Relaxed structures: In6GaAlN8

Hydrostatic pressure was applied to In6GaAlN8. The atoms and the lattice relaxed at each pressure.

In6GaAlN8 (Pm), at 3 GPa, relaxed in PBE (VASP):
{"group": "Pm", "cell": {"a": 5.978, "b": 3.451, "c": 11.266, "beta": 90.01}, "sites": [["Al", "1a", 0.0004, 0, 0.7535], ["Ga", "1b", 0.499, 0.5, 0.7532], ["In", "1a", 0.3315, 0, 0.9908], ["In", "1a", 0.3328, 0, 0.511], ["In", "1a", 0.9994, 0, 0.2507], ["In", "1b", 0.5007, 0.5, 0.2507], ["In", "1b", 0.8341, 0.5, 0.5125], ["In", "1b", 0.835, 0.5, 0.9894], ["N", "1a", 0.3243, 0, 0.7052], ["N", "1a", 0.333, 0, 0.1826], ["N", "1a", 0.9993, 0, 0.4423], ["N", "1a", 0.9999, 0, 0.9199], ["N", "1b", 0.5, 0.5, 0.9248], ["N", "1b", 0.5009, 0.5, 0.443], ["N", "1b", 0.8336, 0.5, 0.1814], ["N", "1b", 0.8429, 0.5, 0.7072]]}

In6GaAlN8 (Pm), at 6 GPa, relaxed in PBE (VASP):
{"group": "Pm", "cell": {"a": 5.936, "b": 3.427, "c": 11.201, "beta": 90.01}, "sites": [["Al", "1a", 0.0003, 0, 0.7532], ["Ga", "1b", 0.4992, 0.5, 0.7529], ["In", "1a", 0.3315, 0, 0.9909], ["In", "1a", 0.3328, 0, 0.5113], ["In", "1a", 0.9994, 0, 0.2509], ["In", "1b", 0.5006, 0.5, 0.2509], ["In", "1b", 0.8341, 0.5, 0.5128], ["In", "1b", 0.835, 0.5, 0.9896], ["N", "1a", 0.3245, 0, 0.7053], ["N", "1a", 0.333, 0, 0.1825], ["N", "1a", 0.9992, 0, 0.4423], ["N", "1a", 0.9999, 0, 0.9197], ["N", "1b", 0.5, 0.5, 0.9245], ["N", "1b", 0.5009, 0.5, 0.4429], ["N", "1b", 0.8336, 0.5, 0.1813], ["N", "1b", 0.8427, 0.5, 0.7073]]}

In6GaAlN8 (Pm), at 9 GPa, relaxed in PBE (VASP):
{"group": "Pm", "cell": {"a": 5.897, "b": 3.405, "c": 11.143, "beta": 90.01}, "sites": [["Al", "1a", 0.0002, 0, 0.753], ["Ga", "1b", 0.4994, 0.5, 0.7527], ["In", "1a", 0.3315, 0, 0.991], ["In", "1a", 0.3328, 0, 0.5116], ["In", "1a", 0.9994, 0, 0.2511], ["In", "1b", 0.5006, 0.5, 0.2511], ["In", "1b", 0.834, 0.5, 0.5131], ["In", "1b", 0.8351, 0.5, 0.9898], ["N", "1a", 0.3246, 0, 0.7054], ["N", "1a", 0.333, 0, 0.1823], ["N", "1a", 0.9992, 0, 0.4422], ["N", "1a", 0.9999, 0, 0.9194], ["N", "1b", 0.5001, 0.5, 0.9242], ["N", "1b", 0.5009, 0.5, 0.4428], ["N", "1b", 0.8336, 0.5, 0.1811], ["N", "1b", 0.8425, 0.5, 0.7074]]}

In6GaAlN8 (Pm), at 12 GPa, relaxed in PBE (VASP):
{"group": "Pm", "cell": {"a": 5.861, "b": 3.384, "c": 11.091, "beta": 90.01}, "sites": [["Al", "1a", 0.0001, 0, 0.7528], ["Ga", "1b", 0.4995, 0.5, 0.7524], ["In", "1a", 0.3315, 0, 0.9911], ["In", "1a", 0.3328, 0, 0.5119], ["In", "1a", 0.9993, 0, 0.2513], ["In", "1b", 0.5006, 0.5, 0.2513], ["In", "1b", 0.834, 0.5, 0.5134], ["In", "1b", 0.8351, 0.5, 0.9899], ["N", "1a", 0.3247, 0, 0.7055], ["N", "1a", 0.333, 0, 0.1822], ["N", "1a", 0.9991, 0, 0.4421], ["N", "1a", 0.9999, 0, 0.9192], ["N", "1b", 0.5001, 0.5, 0.9239], ["N", "1b", 0.5009, 0.5, 0.4427], ["N", "1b", 0.8336, 0.5, 0.181], ["N", "1b", 0.8424, 0.5, 0.7075]]}
